Relaxed structures: InGaAl2S6

Films of InGaAl2S6 with (010) faces were cut to different thicknesses. Each has the bulk's composition, and bare surfaces. Indices refer to the conventional cell of the ordered crystal (Cm). The in-plane lattice was held at the bulk's, and all atoms relaxed.

InGaAl2S6 (Cm), relaxed in PBEsol (VASP):
{"group": "Cm", "cell": {"a": 15.685, "b": 3.675, "c": 7.069, "beta": 102.92}, "sites": [["Al", "2a", 0.1578, 0.5, 0.3207], ["Al", "2a", 0.4147, 0.5, 0.2085], ["Ga", "2a", 0.0917, 0, 0.8091], ["In", "2a", 0.3427, 0, 0.698], ["S", "2a", 0.0085, 0.5, 0.7189], ["S", "2a", 0.168, 0, 0.5566], ["S", "2a", 0.1744, 0, 0.1151], ["S", "2a", 0.3167, 0.5, 0.9224], ["S", "2a", 0.3257, 0.5, 0.4257], ["S", "2a", 0.4996, 0, 0.2249]]}

The (010) surface of InGaAl2S6 (Cm), 3.7 Å film, relaxed in PBEsol (VASP):
20
Lattice="7.0695 -0.0007 0 -3.5083 15.2871 0 0 0 14.8421" pbc="T T F"
S 5.308 5.337 5.567
S -1.818 10.017 5.693
S 1.966 10.609 6.38
S 1.854 15.21 6.39
S 1.437 4.482 6.577
S 2.006 0.226 6.843
Al -0.14 6.102 6.787
Ga 3.667 9.154 6.937
Al -0.086 9.892 7.063
In 3.613 5.403 7.278
In 1.859 13.046 7.564
Al 1.668 2.249 7.779
Ga 5.421 1.51 7.905
S 0.251 7.87 8
Al -1.894 13.746 8.055
S -0.318 12.126 8.265
S 3.72 2.965 8.463
S 3.608 7.567 8.453
S -0.064 2.374 9.149
S 3.554 12.98 9.276

The (010) surface of InGaAl2S6 (Cm), 5.5 Å film, relaxed in PBEsol (VASP):
30
Lattice="7.0695 -0.0007 0 -3.5083 15.2871 0 0 0 16.6843" pbc="T T F"
S 2.301 11.497 5.063
S 1.441 3.568 5.248
S 5.237 0.425 6.24
S 5.25 5.229 6.291
S -1.821 15.098 6.338
S -1.543 9.98 6.469
In 1.819 13.353 6.46
Al 1.691 1.967 6.703
Al 0.221 4.564 6.785
Ga 3.426 10.626 6.774
Ga 5.147 1.074 8.342
S 3.282 2.508 8.342
S -0.03 2.604 8.342
In 3.981 5.043 8.342
S 1.459 5.768 8.342
S 1.951 9.634 8.342
Al -0.415 10.432 8.342
S 0.106 12.739 8.342
S 3.605 12.681 8.342
Al -1.717 14.203 8.342
Al 0.221 4.564 9.899
Ga 3.426 10.626 9.91
Al 1.691 1.967 9.981
S -1.543 9.98 10.215
In 1.819 13.353 10.224
S -1.821 15.098 10.347
S 5.237 0.425 10.444
S 5.25 5.229 10.393
S 1.441 3.568 11.436
S 2.301 11.497 11.621

The (010) surface of InGaAl2S6 (Cm), 7.4 Å film, relaxed in PBEsol (VASP):
40
Lattice="7.0695 -0.0007 0 -3.5083 15.2871 0 0 0 18.5264" pbc="T T F"
S 5.309 4.735 6.083
S -1.507 10.356 6.194
S 1.815 4.363 6.283
S 1.682 10.681 6.281
S 5.278 0.177 6.364
S 1.771 0.168 6.508
Ga 3.642 9.767 6.997
In 1.851 13.142 6.97
Al 0.003 5.417 7.122
Al 1.7 2.233 7.269
In 3.755 5.111 7.915
S -0.032 7.477 8.045
Al -0.102 10.298 7.982
S 3.323 7.772 8.071
Ga 5.321 1.054 8.403
Al -1.769 14.295 8.392
S -0.02 12.709 8.589
S 3.666 12.708 8.564
S 3.426 2.543 8.748
S 0.006 2.57 8.722
S -1.748 10.213 9.804
S 1.672 10.187 9.778
S 1.734 5.065 9.938
S 5.42 5.065 9.963
Al -0.015 6.652 10.134
Ga 3.567 8.697 10.124
S 5.077 0.129 10.455
Al 1.653 2.654 10.545
S -1.787 15.12 10.481
In 2.001 12.755 10.612
Al -0.054 9.877 11.257
Al -1.751 13.06 11.405
Ga 5.396 2.124 11.53
In 3.605 5.498 11.556
S 0.017 7.812 12.018
S 3.436 3.037 12.245
S 3.524 7.821 12.163
S 0.061 12.007 12.243
S 0.247 2.713 12.332
S 3.555 12.379 12.444
